Relaxed structures: LaScGa2

In LaScGa2, one La atom in 8 was replaced by Sr, Ba or Hf. All runs used one cell of 32 atoms, in which the atoms and the lattice relaxed.

LaScGa2 (P4/mmm), relaxed in PBEsol:
{"group": "P4/mmm", "cell": {"a": 3.499, "c": 7.067}, "sites": [["Ga", "2h", 0.5, 0.5, 0.2923], ["La", "1a", 0, 0, 0], ["Sc", "1b", 0, 0, 0.5]]}

LaScGa2 (P4/mmm), relaxed in r2SCAN+SOC:
{"group": "P4/mmm", "cell": {"a": 3.552, "c": 7.117}, "sites": [["Ga", "2h", 0.5, 0.5, 0.295], ["La", "1a", 0, 0, 0], ["Sc", "1b", 0, 0, 0.5]]}

Sr substituting for La in LaScGa2 (P4/mmm), 1 in 8, relaxed in r2SCAN:
{"group": "I4/mmm", "cell": {"a": 10.074, "c": 14.215}, "sites": [["Ga", "16n", 0, 0.2492, 0.3528], ["Ga", "16n", 0, 0.2512, 0.1488], ["La", "2b", 0, 0, 0.5], ["La", "4c", 0, 0.5, 0], ["La", "8h", 0.2472, 0.2472, 0], ["Sc", "4d", 0, 0.5, 0.25], ["Sc", "4e", 0, 0, 0.2481], ["Sc", "8f", 0.25, 0.25, 0.25], ["Sr", "2a", 0, 0, 0]]}

Sr substituting for La in LaScGa2 (P4/mmm), 1 in 8, relaxed in PBEsol:
{"group": "I4/mmm", "cell": {"a": 9.927, "c": 14.106}, "sites": [["Ga", "16n", 0, 0.2493, 0.3541], ["Ga", "16n", 0, 0.251, 0.1474], ["La", "2b", 0, 0, 0.5], ["La", "4c", 0, 0.5, 0], ["La", "8h", 0.2478, 0.2478, 0], ["Sc", "4d", 0, 0.5, 0.25], ["Sc", "4e", 0, 0, 0.2483], ["Sc", "8f", 0.25, 0.25, 0.25], ["Sr", "2a", 0, 0, 0]]}

Ba substituting for La in LaScGa2 (P4/mmm), 1 in 8, relaxed in r2SCAN:
{"group": "I4/mmm", "cell": {"a": 10.087, "c": 14.295}, "sites": [["Ba", "2a", 0, 0, 0], ["Ga", "16n", 0, 0.2503, 0.353], ["Ga", "16n", 0, 0.254, 0.1507], ["La", "2b", 0, 0, 0.5], ["La", "4c", 0, 0.5, 0], ["La", "8h", 0.2471, 0.2471, 0], ["Sc", "4d", 0, 0.5, 0.25], ["Sc", "4e", 0, 0, 0.2489], ["Sc", "8f", 0.25, 0.25, 0.25]]}

Ba substituting for La in LaScGa2 (P4/mmm), 1 in 8, relaxed in PBEsol:
{"group": "I4/mmm", "cell": {"a": 9.934, "c": 14.184}, "sites": [["Ba", "2a", 0, 0, 0], ["Ga", "16n", 0, 0.2502, 0.3543], ["Ga", "16n", 0, 0.2538, 0.1491], ["La", "2b", 0, 0, 0.5], ["La", "4c", 0, 0.5, 0], ["La", "8h", 0.2474, 0.2474, 0], ["Sc", "4d", 0, 0.5, 0.25], ["Sc", "4e", 0, 0, 0.2489], ["Sc", "8f", 0.25, 0.25, 0.25]]}

Hf substituting for La in LaScGa2 (P4/mmm), 1 in 8, relaxed in r2SCAN:
{"group": "I4/mmm", "cell": {"a": 9.968, "c": 14.141}, "sites": [["Ga", "16n", 0, 0.2405, 0.1428], ["Ga", "16n", 0, 0.248, 0.3531], ["Hf", "2a", 0, 0, 0], ["La", "2b", 0, 0, 0.5], ["La", "4c", 0, 0.5, 0], ["La", "8h", 0.2457, 0.2457, 0], ["Sc", "4d", 0, 0.5, 0.25], ["Sc", "4e", 0, 0, 0.2493], ["Sc", "8f", 0.25, 0.25, 0.25]]}

Hf substituting for La in LaScGa2 (P4/mmm), 1 in 8, relaxed in PBEsol:
{"group": "I4/mmm", "cell": {"a": 9.827, "c": 14.029}, "sites": [["Ga", "16n", 0, 0.2409, 0.1418], ["Ga", "16n", 0, 0.2483, 0.3544], ["Hf", "2a", 0, 0, 0], ["La", "2b", 0, 0, 0.5], ["La", "4c", 0, 0.5, 0], ["La", "8h", 0.2464, 0.2464, 0], ["Sc", "4d", 0, 0.5, 0.25], ["Sc", "4e", 0, 0, 0.2496], ["Sc", "8f", 0.25, 0.25, 0.25]]}

Hf substituting for La in LaScGa2 (P4/mmm), 1 in 8, relaxed in r2SCAN+SOC:
{"group": "I4/mmm", "cell": {"a": 9.97, "c": 14.128}, "sites": [["Ga", "16n", 0, 0.2405, 0.1428], ["Ga", "16n", 0, 0.248, 0.3531], ["Hf", "2a", 0, 0, 0], ["La", "2b", 0, 0, 0.5], ["La", "4c", 0, 0.5, 0], ["La", "8h", 0.2457, 0.2457, 0], ["Sc", "4d", 0, 0.5, 0.25], ["Sc", "4e", 0, 0, 0.2492], ["Sc", "8f", 0.25, 0.25, 0.25]]}
